Relaxed structures: CdHg3Te4

In CdHg3Te4, a fraction x of the Cd atoms was replaced by Zn. Every composition used one cell of 16 atoms with 2 of these sites, and the atoms and the lattice relaxed.

CdHg3Te4 (Pmn21), relaxed in PBEsol (VASP):
{"group": "Pmn2_1", "cell": {"a": 9.202, "b": 7.957, "c": 7.548}, "sites": [["Cd", "2a", 0, 0.1667, 0.5004], ["Hg", "2a", 0, 0.8341, 0.001], ["Hg", "4b", 0.25, 0.6663, 0.5011], ["Te", "2a", 0, 0.1674, 0.8742], ["Te", "2a", 0, 0.8335, 0.3753], ["Te", "4b", 0.2499, 0.3327, 0.3754]]}

ZnCdHg6Te8 (Pm), relaxed in PBEsol (VASP):
{"group": "Pm", "cell": {"a": 7.486, "b": 9.119, "c": 7.888, "beta": 90.0}, "sites": [["Cd", "1b", 0.9998, 0.5, 0.1662], ["Hg", "1a", 0.0011, 0, 0.1595], ["Hg", "1b", 0.5003, 0.5, 0.8349], ["Hg", "2c", 0.0041, 0.2448, 0.6692], ["Hg", "2c", 0.5003, 0.244, 0.3347], ["Te", "1a", 0.3779, 0, 0.1473], ["Te", "1a", 0.8525, 0, 0.8321], ["Te", "1b", 0.3754, 0.5, 0.1723], ["Te", "1b", 0.8777, 0.5, 0.8309], ["Te", "2c", 0.3807, 0.2382, 0.6748], ["Te", "2c", 0.8772, 0.2487, 0.3336], ["Zn", "1a", 0.4984, 0, 0.8321]]}

ZnHg3Te4 (Pmn21), relaxed in PBEsol (VASP):
{"group": "Pmn2_1", "cell": {"a": 9.033, "b": 7.819, "c": 7.429}, "sites": [["Hg", "2a", 0, 0.8402, 0.0001], ["Hg", "4b", 0.2489, 0.6684, 0.5032], ["Te", "2a", 0, 0.1723, 0.854], ["Te", "2a", 0, 0.8514, 0.3803], ["Te", "4b", 0.2394, 0.3266, 0.3823], ["Zn", "2a", 0, 0.1683, 0.4986]]}
